Relaxed structures: MgTaRuIr

In MgTaRuIr, every Ir atom was replaced by Cu, Pt or Au. Each began in the structure of MgTaRuIr, and the atoms and the lattice relaxed within its symmetry.

MgTaRuIr (F-43m), relaxed in PBEsol (VASP):
{"group": "F-43m", "cell": {"a": 6.212}, "sites": [["Ir", "4d", 0.25, 0.25, 0.75], ["Mg", "4a", 0, 0, 0], ["Ru", "4c", 0.25, 0.25, 0.25], ["Ta", "4b", 0, 0, 0.5]]}

MgTaRuIr (F-43m), relaxed in LDA (GPAW):
{"group": "F-43m", "cell": {"a": 6.161}, "sites": [["Ir", "4d", 0.25, 0.25, 0.75], ["Mg", "4a", 0, 0, 0], ["Ru", "4c", 0.25, 0.25, 0.25], ["Ta", "4b", 0, 0, 0.5]]}

MgTaRuIr (F-43m), relaxed in vdW-DF3-opt2 (Quantum ESPRESSO):
{"group": "F-43m", "cell": {"a": 6.235}, "sites": [["Ir", "4d", 0.25, 0.25, 0.75], ["Mg", "4a", 0, 0, 0], ["Ru", "4c", 0.25, 0.25, 0.25], ["Ta", "4b", 0, 0, 0.5]]}

MgTaRuIr (F-43m), relaxed in rSCAN (GPAW):
{"group": "F-43m", "cell": {"a": 6.236}, "sites": [["Ir", "4d", 0.25, 0.25, 0.75], ["Mg", "4a", 0, 0, 0], ["Ru", "4c", 0.25, 0.25, 0.25], ["Ta", "4b", 0, 0, 0.5]]}

MgTaRuIr (F-43m), relaxed in HSE06 (VASP):
{"group": "F-43m", "cell": {"a": 6.213}, "sites": [["Ir", "4d", 0.25, 0.25, 0.75], ["Mg", "4a", 0, 0, 0], ["Ru", "4c", 0.25, 0.25, 0.25], ["Ta", "4b", 0, 0, 0.5]]}

MgTaRuCu (F-43m), relaxed in PBEsol (VASP):
{"group": "F-43m", "cell": {"a": 6.188}, "sites": [["Cu", "4d", 0.25, 0.25, 0.75], ["Mg", "4a", 0, 0, 0], ["Ru", "4c", 0.25, 0.25, 0.25], ["Ta", "4b", 0, 0, 0.5]]}

MgTaRuCu (F-43m), relaxed in LDA (GPAW):
{"group": "F-43m", "cell": {"a": 6.129}, "sites": [["Cu", "4d", 0.25, 0.25, 0.75], ["Mg", "4a", 0, 0, 0], ["Ru", "4c", 0.25, 0.25, 0.25], ["Ta", "4b", 0, 0, 0.5]]}

MgTaRuCu (F-43m), relaxed in vdW-DF3-opt2 (Quantum ESPRESSO):
{"group": "F-43m", "cell": {"a": 6.206}, "sites": [["Cu", "4d", 0.25, 0.25, 0.75], ["Mg", "4a", 0, 0, 0], ["Ru", "4c", 0.25, 0.25, 0.25], ["Ta", "4b", 0, 0, 0.5]]}

MgTaRuCu (F-43m), relaxed in HSE06 (VASP):
{"group": "F-43m", "cell": {"a": 6.207}, "sites": [["Cu", "4d", 0.25, 0.25, 0.75], ["Mg", "4a", 0, 0, 0], ["Ru", "4c", 0.25, 0.25, 0.25], ["Ta", "4b", 0, 0, 0.5]]}

MgTaRuPt (F-43m), unstable to distortion according to a learned potential, relaxed in PBEsol (VASP):
{"group": "F-43m", "cell": {"a": 6.27}, "sites": [["Mg", "4a", 0, 0, 0], ["Pt", "4d", 0.25, 0.25, 0.75], ["Ru", "4c", 0.25, 0.25, 0.25], ["Ta", "4b", 0, 0, 0.5]]}

MgTaRuPt (F-43m), unstable to distortion according to a learned potential, relaxed in LDA (GPAW):
{"group": "F-43m", "cell": {"a": 6.219}, "sites": [["Mg", "4a", 0, 0, 0], ["Pt", "4d", 0.25, 0.25, 0.75], ["Ru", "4c", 0.25, 0.25, 0.25], ["Ta", "4b", 0, 0, 0.5]]}

MgTaRuPt (F-43m), unstable to distortion according to a learned potential, relaxed in vdW-DF3-opt2 (Quantum ESPRESSO):
{"group": "F-43m", "cell": {"a": 6.296}, "sites": [["Mg", "4a", 0, 0, 0], ["Pt", "4d", 0.25, 0.25, 0.75], ["Ru", "4c", 0.25, 0.25, 0.25], ["Ta", "4b", 0, 0, 0.5]]}

MgTaRuPt (F-43m), unstable to distortion according to a learned potential, relaxed in HSE06 (VASP):
{"group": "F-43m", "cell": {"a": 6.278}, "sites": [["Mg", "4a", 0, 0, 0], ["Pt", "4d", 0.25, 0.25, 0.75], ["Ru", "4c", 0.25, 0.25, 0.25], ["Ta", "4b", 0, 0, 0.5]]}

MgTaRuAu (F-43m), unstable to distortion according to a learned potential, relaxed in PBEsol (VASP):
{"group": "F-43m", "cell": {"a": 6.361}, "sites": [["Au", "4d", 0.25, 0.25, 0.75], ["Mg", "4a", 0, 0, 0], ["Ru", "4c", 0.25, 0.25, 0.25], ["Ta", "4b", 0, 0, 0.5]]}

MgTaRuAu (F-43m), unstable to distortion according to a learned potential, relaxed in LDA (GPAW):
{"group": "F-43m", "cell": {"a": 6.315}, "sites": [["Au", "4d", 0.25, 0.25, 0.75], ["Mg", "4a", 0, 0, 0], ["Ru", "4c", 0.25, 0.25, 0.25], ["Ta", "4b", 0, 0, 0.5]]}

MgTaRuAu (F-43m), unstable to distortion according to a learned potential, relaxed in vdW-DF3-opt2 (Quantum ESPRESSO):
{"group": "F-43m", "cell": {"a": 6.39}, "sites": [["Au", "4d", 0.25, 0.25, 0.75], ["Mg", "4a", 0, 0, 0], ["Ru", "4c", 0.25, 0.25, 0.25], ["Ta", "4b", 0, 0, 0.5]]}

MgTaRuAu (F-43m), unstable to distortion according to a learned potential, relaxed in rSCAN (GPAW):
{"group": "F-43m", "cell": {"a": 6.4}, "sites": [["Au", "4d", 0.25, 0.25, 0.75], ["Mg", "4a", 0, 0, 0], ["Ru", "4c", 0.25, 0.25, 0.25], ["Ta", "4b", 0, 0, 0.5]]}

MgTaRuAu (F-43m), unstable to distortion according to a learned potential, relaxed in HSE06 (VASP):
{"group": "F-43m", "cell": {"a": 6.376}, "sites": [["Au", "4d", 0.25, 0.25, 0.75], ["Mg", "4a", 0, 0, 0], ["Ru", "4c", 0.25, 0.25, 0.25], ["Ta", "4b", 0, 0, 0.5]]}

MgTaRuAu (F-43m), held on the lattice of MgTaRuIr, relaxed in r2SCAN (VASP):
{"group": "F-43m", "cell": {"a": 6.239}, "sites": [["Au", "4d", 0.25, 0.25, 0.75], ["Mg", "4a", 0, 0, 0], ["Ru", "4c", 0.25, 0.25, 0.25], ["Ta", "4b", 0, 0, 0.5]]}

MgTaRuAu (F-43m), held on the lattice of MgTaRuIr, relaxed in PBEsol (VASP):
{"group": "F-43m", "cell": {"a": 6.212}, "sites": [["Au", "4d", 0.25, 0.25, 0.75], ["Mg", "4a", 0, 0, 0], ["Ru", "4c", 0.25, 0.25, 0.25], ["Ta", "4b", 0, 0, 0.5]]}

MgTaRuAu (F-43m), held on the lattice of MgTaRuIr, relaxed in LDA (GPAW):
{"group": "F-43m", "cell": {"a": 6.161}, "sites": [["Au", "4d", 0.25, 0.25, 0.75], ["Mg", "4a", 0, 0, 0], ["Ru", "4c", 0.25, 0.25, 0.25], ["Ta", "4b", 0, 0, 0.5]]}

MgTaRuAu (F-43m), held on the lattice of MgTaRuIr, relaxed in vdW-DF3-opt2 (Quantum ESPRESSO):
{"group": "F-43m", "cell": {"a": 6.236}, "sites": [["Au", "4d", 0.25, 0.25, 0.75], ["Mg", "4a", 0, 0, 0], ["Ru", "4c", 0.25, 0.25, 0.25], ["Ta", "4b", 0, 0, 0.5]]}

MgTaRuAu (F-43m), held on the lattice of MgTaRuIr, relaxed in HSE06 (VASP):
{"group": "F-43m", "cell": {"a": 6.214}, "sites": [["Au", "4d", 0.25, 0.25, 0.75], ["Mg", "4a", 0, 0, 0], ["Ru", "4c", 0.25, 0.25, 0.25], ["Ta", "4b", 0, 0, 0.5]]}
